Relaxed structures: NiTiO3

In NiTiO3, one Ni atom in 8 was replaced by Cu or Sb. All runs used one cell of 40 atoms, in which the atoms and the lattice relaxed.

NiTiO3 (R3c), spin-polarized, not the ground state, relaxed in r2SCAN+rVV10:
{"group": "R3c", "cell": {"a": 4.995, "c": 13.765}, "sites": [["Ni", "6a", 0, 0, 0.4989], ["O", "18b", 0.0133, 0.3674, 0.0651], ["Ti", "6a", 0, 0, 0.2928]]}

Cu substituting for Ni in NiTiO3 (R3c), 1 in 8, spin-polarized, not the ground state, relaxed in r2SCAN (doubtful):
{"group": "R3", "cell": {"a": 10.022, "c": 13.811}, "sites": [["Cu", "3a", 0, 0, 0.0033], ["Ni", "3a", 0, 0, 0.4987], ["Ni", "9b", 0.0005, 0.5001, 0.4989], ["Ni", "9b", 0.1667, 0.8333, 0.3322], ["O", "9b", 0.0172, 0.1731, 0.2316], ["O", "9b", 0.0172, 0.6731, 0.2319], ["O", "9b", 0.0173, 0.8445, 0.7317], ["O", "9b", 0.0173, 0.3446, 0.7316], ["O", "9b", 0.1541, 0.6739, 0.7323], ["O", "9b", 0.1563, 0.4828, 0.2317], ["O", "9b", 0.1598, 0.1494, 0.3984], ["O", "9b", 0.1613, 0.0114, 0.8976], ["Ti", "3a", 0, 0, 0.2923], ["Ti", "3a", 0, 0, 0.7931], ["Ti", "9b", 0.0002, 0.5001, 0.2924], ["Ti", "9b", 0.1671, 0.3343, 0.1261]]}

Cu substituting for Ni in NiTiO3 (R3c), 1 in 8, spin-polarized, not the ground state, relaxed in PBEsol:
{"group": "R3", "cell": {"a": 9.919, "c": 13.812}, "sites": [["Cu", "3a", 0, 0, 0.0035], ["Ni", "3a", 0, 0, 0.4972], ["Ni", "9b", 0.001, 0.5004, 0.4959], ["Ni", "9b", 0.1666, 0.833, 0.3305], ["O", "9b", 0.0147, 0.6728, 0.2321], ["O", "9b", 0.015, 0.1734, 0.2315], ["O", "9b", 0.0151, 0.8424, 0.7315], ["O", "9b", 0.0151, 0.3427, 0.7311], ["O", "9b", 0.1552, 0.6758, 0.7336], ["O", "9b", 0.1589, 0.4851, 0.2318], ["O", "9b", 0.1592, 0.1515, 0.3984], ["O", "9b", 0.1616, 0.007, 0.8967], ["Ti", "3a", 0, 0, 0.2943], ["Ti", "3a", 0, 0, 0.7956], ["Ti", "9b", 0.1661, 0.3348, 0.6271], ["Ti", "9b", 0.1667, 0.8324, 0.1284]]}

Sb substituting for Ni in NiTiO3 (R3c), 1 in 8, spin-polarized, not the ground state, relaxed in r2SCAN:
{"group": "R3", "cell": {"a": 10.184, "c": 13.762}, "sites": [["Ni", "3a", 0, 0, 0.4962], ["Ni", "9b", 0.0023, 0.4976, 0.9984], ["Ni", "9b", 0.0049, 0.5032, 0.5006], ["O", "9b", 0.0136, 0.8465, 0.7319], ["O", "9b", 0.0168, 0.1722, 0.2273], ["O", "9b", 0.0199, 0.3465, 0.732], ["O", "9b", 0.0226, 0.6757, 0.2304], ["O", "9b", 0.1278, 0.6735, 0.7302], ["O", "9b", 0.1544, 0.1464, 0.3952], ["O", "9b", 0.1588, 0.4844, 0.2309], ["O", "9b", 0.1614, 0.0172, 0.9036], ["Sb", "3a", 0, 0, 0.0166], ["Ti", "3a", 0, 0, 0.2871], ["Ti", "3a", 0, 0, 0.7927], ["Ti", "9b", 0.0112, 0.5112, 0.294], ["Ti", "9b", 0.1722, 0.3476, 0.1267]]}

Sb substituting for Ni in NiTiO3 (R3c), 1 in 8, spin-polarized, not the ground state, relaxed in PBEsol:
{"group": "R3", "cell": {"a": 10.094, "c": 13.749}, "sites": [["Ni", "3a", 0, 0, 0.4933], ["Ni", "9b", 0.0021, 0.4981, 0.9966], ["Ni", "9b", 0.0079, 0.5042, 0.4995], ["O", "9b", 0.0117, 0.8453, 0.7322], ["O", "9b", 0.0151, 0.1722, 0.2254], ["O", "9b", 0.0177, 0.3447, 0.7318], ["O", "9b", 0.0202, 0.6751, 0.2299], ["O", "9b", 0.1284, 0.6737, 0.7317], ["O", "9b", 0.1546, 0.1487, 0.3937], ["O", "9b", 0.1615, 0.4872, 0.2309], ["O", "9b", 0.1634, 0.0176, 0.9042], ["Sb", "3a", 0, 0, 0.0197], ["Ti", "3a", 0, 0, 0.2868], ["Ti", "3a", 0, 0, 0.7962], ["Ti", "9b", 0.0131, 0.513, 0.2958], ["Ti", "9b", 0.172, 0.3499, 0.1283]]}

Sb substituting for Ni in NiTiO3 (R3c), 1 in 8, spin-polarized, not the ground state, relaxed in r2SCAN+rVV10:
{"group": "R3", "cell": {"a": 10.161, "c": 13.703}, "sites": [["Ni", "3a", 0, 0, 0.4961], ["Ni", "9b", 0.0022, 0.4977, 0.9985], ["Ni", "9b", 0.0052, 0.5036, 0.5009], ["O", "9b", 0.0131, 0.8459, 0.7319], ["O", "9b", 0.0168, 0.1725, 0.2269], ["O", "9b", 0.0199, 0.3459, 0.7319], ["O", "9b", 0.0224, 0.6759, 0.2302], ["O", "9b", 0.1277, 0.6734, 0.7299], ["O", "9b", 0.1542, 0.1466, 0.3948], ["O", "9b", 0.1594, 0.4848, 0.2308], ["O", "9b", 0.1611, 0.0167, 0.9037], ["Sb", "3a", 0, 0, 0.0178], ["Ti", "3a", 0, 0, 0.2871], ["Ti", "3a", 0, 0, 0.7932], ["Ti", "9b", 0.0112, 0.511, 0.2942], ["Ti", "9b", 0.172, 0.3478, 0.1269]]}

Sb substituting for Ni in NiTiO3 (R3c), 1 in 8, spin-polarized, not the ground state, relaxed in HSE06:
{"group": "R3", "cell": {"a": 10.193, "c": 13.749}, "sites": [["Ni", "3a", 0, 0, 0.4973], ["Ni", "9b", 0.0028, 0.4982, 0.9989], ["Ni", "9b", 0.0038, 0.5029, 0.5013], ["O", "9b", 0.0157, 0.8487, 0.7314], ["O", "9b", 0.0177, 0.1708, 0.228], ["O", "9b", 0.0214, 0.3488, 0.7321], ["O", "9b", 0.0238, 0.6758, 0.2301], ["O", "9b", 0.1257, 0.6724, 0.7298], ["O", "9b", 0.1546, 0.145, 0.3956], ["O", "9b", 0.1562, 0.4809, 0.2307], ["O", "9b", 0.1599, 0.0175, 0.9025], ["Sb", "3a", 0, 0, 0.0139], ["Ti", "3a", 0, 0, 0.2876], ["Ti", "3a", 0, 0, 0.7921], ["Ti", "9b", 0.0113, 0.5111, 0.2948], ["Ti", "9b", 0.1729, 0.3469, 0.1266]]}
